Relaxed structures: Sc2Zr3N4

In Sc2Zr3N4, every Zr atom was replaced by Ti or Sn. Each began in the structure of Sc2Zr3N4, and the atoms and the lattice relaxed within its symmetry.

Sc2Zr3N4 (P-3m1), relaxed in PBEsol (VASP):
{"group": "P-3m1", "cell": {"a": 3.209, "c": 12.976}, "sites": [["N", "2c", 0, 0, 0.2994], ["N", "2d", "1/3", "2/3", 0.902], ["Sc", "2d", "1/3", "2/3", 0.2014], ["Zr", "1a", 0, 0, 0], ["Zr", "2d", "1/3", "2/3", 0.6032]]}

Sc2Zr3N4 (P-3m1), relaxed in LDA (GPAW):
{"group": "P-3m1", "cell": {"a": 3.176, "c": 12.848}, "sites": [["N", "2c", 0, 0, 0.2994], ["N", "2d", "1/3", "2/3", 0.9019], ["Sc", "2d", "1/3", "2/3", 0.201], ["Zr", "1a", 0, 0, 0], ["Zr", "2d", "1/3", "2/3", 0.6039]]}

Sc2Zr3N4 (P-3m1), relaxed in vdW-DF3-opt1 (Quantum ESPRESSO):
{"group": "P-3m1", "cell": {"a": 3.212, "c": 13.001}, "sites": [["N", "2c", 0, 0, 0.2988], ["N", "2d", "1/3", "2/3", 0.9017], ["Sc", "2d", "1/3", "2/3", 0.2016], ["Zr", "1a", 0, 0, 0], ["Zr", "2d", "1/3", "2/3", 0.6023]]}

Sc2Zr3N4 (P-3m1), relaxed in rSCAN (VASP):
{"group": "P-3m1", "cell": {"a": 3.228, "c": 13.09}, "sites": [["N", "2c", 0, 0, 0.2979], ["N", "2d", "1/3", "2/3", 0.9027], ["Sc", "2d", "1/3", "2/3", 0.202], ["Zr", "1a", 0, 0, 0], ["Zr", "2d", "1/3", "2/3", 0.6019]]}

Sc2Ti3N4 (P-3m1), relaxed in PBEsol (VASP):
{"group": "P-3m1", "cell": {"a": 3.046, "c": 12.335}, "sites": [["N", "2c", 0, 0, 0.3135], ["N", "2d", "1/3", "2/3", 0.9049], ["Sc", "2d", "1/3", "2/3", 0.2038], ["Ti", "1a", 0, 0, 0], ["Ti", "2d", "1/3", "2/3", 0.5976]]}

Sc2Ti3N4 (P-3m1), relaxed in LDA (GPAW):
{"group": "P-3m1", "cell": {"a": 3.018, "c": 12.216}, "sites": [["N", "2c", 0, 0, 0.313], ["N", "2d", "1/3", "2/3", 0.9044], ["Sc", "2d", "1/3", "2/3", 0.2038], ["Ti", "1a", 0, 0, 0], ["Ti", "2d", "1/3", "2/3", 0.5976]]}

Sc2Ti3N4 (P-3m1), relaxed in vdW-DF3-opt1 (Quantum ESPRESSO):
{"group": "P-3m1", "cell": {"a": 3.05, "c": 12.344}, "sites": [["N", "2c", 0, 0, 0.3132], ["N", "2d", "1/3", "2/3", 0.9046], ["Sc", "2d", "1/3", "2/3", 0.204], ["Ti", "1a", 0, 0, 0], ["Ti", "2d", "1/3", "2/3", 0.5969]]}

Sc2Sn3N4 (P-3m1), unstable to distortion according to a learned potential, relaxed in PBEsol (VASP):
{"group": "P-3m1", "cell": {"a": 3.222, "c": 14.205}, "sites": [["N", "2c", 0, 0, 0.2637], ["N", "2d", "1/3", "2/3", 0.9135], ["Sc", "2d", "1/3", "2/3", 0.1945], ["Sn", "1a", 0, 0, 0], ["Sn", "2d", "1/3", "2/3", 0.6069]]}

Sc2Sn3N4 (P-3m1), unstable to distortion according to a learned potential, relaxed in LDA (GPAW):
{"group": "P-3m1", "cell": {"a": 3.186, "c": 14.045}, "sites": [["N", "2c", 0, 0, 0.2634], ["N", "2d", "1/3", "2/3", 0.9137], ["Sc", "2d", "1/3", "2/3", 0.1941], ["Sn", "1a", 0, 0, 0], ["Sn", "2d", "1/3", "2/3", 0.6074]]}

Sc2Sn3N4 (P-3m1), unstable to distortion according to a learned potential, relaxed in vdW-DF3-opt1 (Quantum ESPRESSO):
{"group": "P-3m1", "cell": {"a": 3.23, "c": 14.333}, "sites": [["N", "2c", 0, 0, 0.2612], ["N", "2d", "1/3", "2/3", 0.9138], ["Sc", "2d", "1/3", "2/3", 0.193], ["Sn", "1a", 0, 0, 0], ["Sn", "2d", "1/3", "2/3", 0.6097]]}

Sc2Sn3N4 (P-3m1), unstable to distortion according to a learned potential, relaxed in rSCAN (VASP):
{"group": "P-3m1", "cell": {"a": 3.225, "c": 14.523}, "sites": [["N", "2c", 0, 0, 0.2593], ["N", "2d", "1/3", "2/3", 0.9162], ["Sc", "2d", "1/3", "2/3", 0.1911], ["Sn", "1a", 0, 0, 0], ["Sn", "2d", "1/3", "2/3", 0.6136]]}

Sc2Ti3N4 (P-3m1), held on the lattice of Sc2Zr3N4, relaxed in r2SCAN (VASP):
{"group": "P-3m1", "cell": {"a": 3.233, "c": 13.105}, "sites": [["N", "2c", 0, 0, 0.3092], ["N", "2d", "1/3", "2/3", 0.9067], ["Sc", "2d", "1/3", "2/3", 0.1993], ["Ti", "1a", 0, 0, 0], ["Ti", "2d", "1/3", "2/3", 0.6065]]}

Sc2Ti3N4 (P-3m1), held on the lattice of Sc2Zr3N4, relaxed in PBEsol (VASP):
{"group": "P-3m1", "cell": {"a": 3.209, "c": 12.976}, "sites": [["N", "2c", 0, 0, 0.3092], ["N", "2d", "1/3", "2/3", 0.9072], ["Sc", "2d", "1/3", "2/3", 0.1983], ["Ti", "1a", 0, 0, 0], ["Ti", "2d", "1/3", "2/3", 0.6091]]}

Sc2Ti3N4 (P-3m1), held on the lattice of Sc2Zr3N4, relaxed in LDA (GPAW):
{"group": "P-3m1", "cell": {"a": 3.176, "c": 12.849}, "sites": [["N", "2c", 0, 0, 0.3084], ["N", "2d", "1/3", "2/3", 0.9069], ["Sc", "2d", "1/3", "2/3", 0.198], ["Ti", "1a", 0, 0, 0], ["Ti", "2d", "1/3", "2/3", 0.6097]]}

Sc2Ti3N4 (P-3m1), held on the lattice of Sc2Zr3N4, relaxed in vdW-DF3-opt1 (Quantum ESPRESSO):
{"group": "P-3m1", "cell": {"a": 3.212, "c": 13.003}, "sites": [["N", "2c", 0, 0, 0.3091], ["N", "2d", "1/3", "2/3", 0.9068], ["Sc", "2d", "1/3", "2/3", 0.1986], ["Ti", "1a", 0, 0, 0], ["Ti", "2d", "1/3", "2/3", 0.6082]]}
